Relaxed structures: CoFe

The outermost plane of Fe on both faces of a (001) film of CoFe was replaced by Mn, Cu or Ru. The film has 8 atoms in its cell. They relaxed, at the in-plane lattice that an earlier step gave it.

A (001) film of CoFe, about 8 Å thick ({110} on the underlying cubic axes), spin-polarized, relaxed in PBEsol:
8
Lattice="2.7919 0 0 0 3.9494 0 0 0 18.9576" pbc="T T F"
Fe 1.396 2.962 6.474
Co 0 0.987 6.601
Fe 1.396 0.987 8.475
Co 0 2.962 8.461
Fe 0 0.987 10.483
Co 1.396 2.962 10.497
Co 1.396 0.987 12.357
Fe 0 2.962 12.484

A (001) film of CoFe, about 8 Å thick ({110} on the underlying cubic axes), with Mn for the outermost Fe, spin-polarized, relaxed in PBEsol:
8
Lattice="2.7919 0 0 0 3.9494 0 0 0 19.0102" pbc="T T F"
Mn 1.396 2.962 6.416
Co 0 0.987 6.633
Fe 1.396 0.987 8.49
Co 0 2.962 8.52
Fe 0 0.987 10.521
Co 1.396 2.962 10.49
Co 1.396 0.987 12.377
Mn 0 2.962 12.594

A (001) film of CoFe, about 8 Å thick ({110} on the underlying cubic axes), with Cu for the outermost Fe, spin-polarized, relaxed in PBEsol:
8
Lattice="2.7919 0 0 0 3.9494 0 0 0 19.0102" pbc="T T F"
Cu 1.396 2.962 6.506
Co 0 0.987 6.655
Fe 1.396 0.987 8.494
Co 0 2.962 8.534
Fe 0 0.987 10.516
Co 1.396 2.962 10.476
Co 1.396 0.987 12.355
Cu 0 2.962 12.504

A (001) film of CoFe, about 8 Å thick ({110} on the underlying cubic axes), with Ru for the outermost Fe, spin-polarized, relaxed in PBEsol:
8
Lattice="2.7919 0 0 0 3.9494 0 0 0 19.0102" pbc="T T F"
Ru 1.396 2.962 6.344
Co 0 0.987 6.632
Fe 1.396 0.987 8.517
Co 0 2.962 8.456
Fe 0 0.987 10.493
Co 1.396 2.962 10.554
Co 1.396 0.987 12.379
Ru 0 2.962 12.666
